Crystal record: Cu6In2N (Fm-3m)

This crystal was built from Mg6In2N (Fm-3m) by replacing Mg by Cu.

VASP relaxed the cell in r2SCAN, with PBE PAW potentials (N, Cu, In_d), a 520 eV cutoff, Gaussian smearing of 0.1 eV. A copy was also relaxed with the machine-learned potential PET-OMAD-S.

Computing times, on virtual CPUs of a shared Intel Xeon server
Method | k-points | One run
r2SCAN (VASP) | 7×7×7 | 3.3 min on 2 CPUs
r2SCAN+D3(BJ) (VASP) | 7×7×7 | 12 min on 1 CPU
HSEsol (VASP) | 6×6×6 | 10 min on 16 CPUs
HSE06 (VASP) | 6×6×6 | 10 min on 16 CPUs
PET-OMAD-S | n/a | under 1 s on 1 CPU
One run is the wall time to compute the 9-atom cell from scratch, at fixed geometry with those k-points, plus any analysis of its bands, orbitals and charges, which differs between methods. HSEsol (VASP) takes its exact exchange from every second k-point along each axis. HSE06 (VASP) takes its exact exchange from every second k-point along each axis.

r2SCAN: This metal's shear constants change too much with the k-mesh or smearing to give. The thermal expansion is from quasi-harmonic theory to first order, for the perfect crystal. Against 74 measured crystals, r2SCAN's mean coefficient was typically 10% off, and one time in ten 30% or more. PBEsol's was no worse, at 9% and 21%. The phonons were computed in supercells, with k-meshes of their own and a smearing of 0.3 eV. The learned potential's expansion is only a rough guide: typically 10% off PBEsol's, and at times a third or more. A metal's electrons add a small part, which the learned potential leaves out. The heat capacity is that of harmonic phonons and any free electrons at the static lattice, with the work of expansion. Against 65 measured crystals, the heat capacity in r2SCAN or PBEsol was typically 1.5% off, and one time in ten 5% or more.

The crystal is cubic (Fm-3m). Its primitive cell in POSCAR format:
Cu6In2N
1.0
0 3.9069 3.9069
3.9069 0 3.9069
3.9069 3.9069 0
N Cu In
1 6 2
Direct
0 0 0
0.739 0.261 0.261
0.261 0.739 0.739
0.261 0.739 0.261
0.739 0.261 0.739
0.261 0.261 0.739
0.739 0.739 0.261
0.25 0.25 0.25
0.75 0.75 0.75

Property | Method and value
Formation energy (eV/atom) | r2SCAN gives 0.196
Volume per atom (Å³) | r2SCAN gives 13.25, PET-OMAD-S gives 12.92
Mean linear thermal expansion coefficient at 300 K (10⁻⁶/K) | r2SCAN gives 18.2, PET-OMAD-S gives 24.1
Heat capacity at constant pressure at 300 K (J/(K·mol of atoms)) | r2SCAN gives 24.8, PET-OMAD-S gives 25.0

It has no band gap in r2SCAN. It has none in HSEsol or HSE06 either.

At 0 K, r2SCAN finds no imaginary vibration at the zone centre. In r2SCAN it is unstable against its elements.